Relaxed structures: SnGeSb4Te8

Biaxial strain was applied to SnGeSb4Te8 in the (100) plane. Positive strain is tensile. Indices refer to the conventional cell of the ordered crystal (C2/m). On the hexagonal axes of the simpler crystal in which Ge and Sn aren't told apart, (100) is of the type {0001}. The atoms and the rest of the lattice relaxed, so that the only stress is the imposed one.

SnGeSb4Te8 (C2/m), -1% biaxial strain in the (100) plane, relaxed in rev-vdW-DF2 (VASP):
{"group": "C2/m", "cell": {"a": 27.829, "b": 4.286, "c": 7.442, "beta": 95.27}, "sites": [["Ge", "2d", 0, 0.5, 0.5], ["Sb", "4i", 0.1369, 0.5, 0.2141], ["Sb", "4i", 0.1386, 0, 0.7118], ["Sn", "2a", 0, 0, 0], ["Te", "4i", 0.064, 0, 0.3651], ["Te", "4i", 0.0663, 0.5, 0.8459], ["Te", "4i", 0.1992, 0, 0.0704], ["Te", "4i", 0.2003, 0.5, 0.5645]]}

SnGeSb4Te8 (C2/m), +1% biaxial strain in the (100) plane, relaxed in rev-vdW-DF2 (VASP):
{"group": "C2/m", "cell": {"a": 27.227, "b": 4.372, "c": 7.592, "beta": 95.5}, "sites": [["Ge", "2d", 0, 0.5, 0.5], ["Sb", "4i", 0.1379, 0.5, 0.215], ["Sb", "4i", 0.1389, 0, 0.7116], ["Sn", "2a", 0, 0, 0], ["Te", "4i", 0.0644, 0, 0.3652], ["Te", "4i", 0.0665, 0.5, 0.8456], ["Te", "4i", 0.2, 0, 0.0707], ["Te", "4i", 0.2009, 0.5, 0.5648]]}

SnGeSb4Te8 (C2/m), +2% biaxial strain in the (100) plane, relaxed in rev-vdW-DF2 (VASP):
{"group": "C2/m", "cell": {"a": 26.935, "b": 4.416, "c": 7.668, "beta": 95.61}, "sites": [["Ge", "2d", 0, 0.5, 0.5], ["Sb", "4i", 0.1383, 0.5, 0.2154], ["Sb", "4i", 0.139, 0, 0.7115], ["Sn", "2a", 0, 0, 0], ["Te", "4i", 0.0645, 0, 0.3653], ["Te", "4i", 0.0666, 0.5, 0.8453], ["Te", "4i", 0.2003, 0, 0.0708], ["Te", "4i", 0.2011, 0.5, 0.5648]]}

SnGeSb4Te8 (C2/m), +2% biaxial strain in the (100) plane, other dimensions held, relaxed in rev-vdW-DF2 (VASP):
{"group": "C2/m", "cell": {"a": 27.533, "b": 4.416, "c": 7.668, "beta": 95.49}, "sites": [["Ge", "2d", 0, 0.5, 0.5], ["Sb", "4i", 0.137, 0.5, 0.2152], ["Sb", "4i", 0.1375, 0, 0.7108], ["Sn", "2a", 0, 0, 0], ["Te", "4i", 0.0639, 0, 0.3652], ["Te", "4i", 0.0659, 0.5, 0.8452], ["Te", "4i", 0.1977, 0, 0.0702], ["Te", "4i", 0.1986, 0.5, 0.5638]]}
